Relaxed structures: BaPbSn2S4

Films of BaPbSn2S4 with (010) faces were cut to different thicknesses. Each has the bulk's composition, and bare surfaces. Indices refer to the conventional cell of the ordered crystal (C2/m). On the hexagonal axes of the simpler crystal in which Ba and Pb aren't told apart, (010) is of the type {11-20}. The in-plane lattice was held at the bulk's, and all atoms relaxed.

The (010) surface of BaPbSn2S4 (C2/m), 4.2 Å film, relaxed in PBEsol (VASP):
16
Lattice="7.3821 -0.0004 0 -2.5666 13.6293 0 0 0 15.0988" pbc="T T F"
Ba 3.691 0 6.429
Sn 1.24 3.51 6.619
Pb -1.283 6.815 6.574
Sn 3.576 10.119 6.619
S 6.159 1.731 6.835
S 3.771 4.906 6.819
S 1.045 8.723 6.819
S -1.344 11.898 6.835
S 2.328 1.908 8.28
S -0.061 5.083 8.264
S 4.876 8.546 8.264
S 2.488 11.721 8.28
Pb 0 0 8.525
Sn 4.859 3.304 8.479
Sn -0.043 10.325 8.479
Ba 2.408 6.814 8.67

The (010) surface of BaPbSn2S4 (C2/m), 6.3 Å film, relaxed in PBEsol (VASP):
24
Lattice="7.3821 -0.0004 0 -2.5666 13.6293 0 0 0 17.1976" pbc="T T F"
Ba 3.691 0 6.456
S 6.185 1.768 6.641
S -1.37 11.861 6.641
Sn 0.848 3.183 6.655
S 3.954 5.012 6.651
Pb -1.283 6.815 6.66
S 0.861 8.617 6.651
Sn 3.968 10.446 6.655
Pb 0 0 8.599
S 2.316 1.775 8.599
Sn 4.733 3.597 8.599
S -0.064 4.916 8.599
Ba 2.408 6.814 8.599
S 4.879 8.713 8.599
Sn 0.083 10.032 8.599
S 2.5 11.854 8.599
Sn 0.848 3.183 10.543
S 3.954 5.012 10.547
Pb -1.283 6.815 10.537
S 0.861 8.617 10.547
Sn 3.968 10.446 10.543
S 6.185 1.768 10.556
S -1.37 11.861 10.556
Ba 3.691 0 10.741

The (010) surface of BaPbSn2S4 (C2/m), 8.4 Å film, relaxed in PBEsol (VASP):
32
Lattice="7.3821 -0.0004 0 -2.5666 13.6293 0 0 0 19.2963" pbc="T T F"
Ba 3.691 0 6.124
Pb -1.283 6.815 6.444
S 6.172 1.729 6.63
Sn 1.352 3.52 6.569
Sn 3.463 10.109 6.569
S -1.356 11.9 6.63
S 3.738 4.938 6.736
S 1.078 8.691 6.736
S 2.414 1.775 8.188
S -0.077 5.088 8.164
S 4.893 8.541 8.164
S 2.401 11.853 8.188
Sn 4.975 3.339 8.348
Sn -0.16 10.29 8.348
Pb 0 0 8.354
Ba 2.408 6.814 8.772
Ba 3.691 0 10.524
Sn 1.123 3.475 10.949
Pb -1.283 6.815 10.942
Sn 3.692 10.154 10.949
S 6.176 1.726 11.132
S 3.685 5.039 11.108
S 1.131 8.59 11.108
S -1.36 11.903 11.132
S 2.361 1.876 12.561
S 2.454 11.753 12.561
Sn 4.747 3.295 12.727
S -0.073 5.085 12.667
S 4.889 8.544 12.667
Sn 0.069 10.334 12.727
Pb 0 0 12.852
Ba 2.408 6.814 13.172

The (010) surface of BaPbSn2S4 (C2/m), 10.5 Å film, relaxed in PBEsol (VASP):
40
Lattice="7.3821 -0.0004 0 -2.5666 13.6293 0 0 0 21.3951" pbc="T T F"
Ba 3.691 0 6.281
S 6.153 1.763 6.654
Sn 0.849 3.259 6.692
S 3.914 5 6.657
Pb -1.283 6.815 6.687
S 0.902 8.629 6.657
Sn 3.967 10.37 6.692
S -1.337 11.866 6.654
S 2.331 1.754 8.361
S 2.484 11.875 8.361
Pb 0 0 8.54
Sn 4.726 3.483 8.513
Ba 2.408 6.814 8.51
Sn 0.089 10.146 8.513
S -0.103 4.972 8.569
S 4.918 8.657 8.569
Ba 3.691 0 10.698
S 6.294 1.75 10.698
Sn 0.92 3.31 10.698
S 3.82 5.108 10.698
Pb -1.283 6.815 10.698
S 0.995 8.521 10.698
Sn 3.895 10.319 10.698
S -1.479 11.879 10.698
S -0.103 4.972 12.826
S 4.918 8.657 12.826
Pb 0 0 12.855
Sn 4.726 3.483 12.882
Ba 2.408 6.814 12.885
Sn 0.089 10.146 12.882
S 2.331 1.754 13.034
S 2.484 11.875 13.034
S 6.153 1.763 14.741
Sn 0.849 3.259 14.703
S 3.914 5 14.738
Pb -1.283 6.815 14.708
S 0.902 8.629 14.738
Sn 3.967 10.37 14.703
S -1.337 11.866 14.741
Ba 3.691 0 15.114
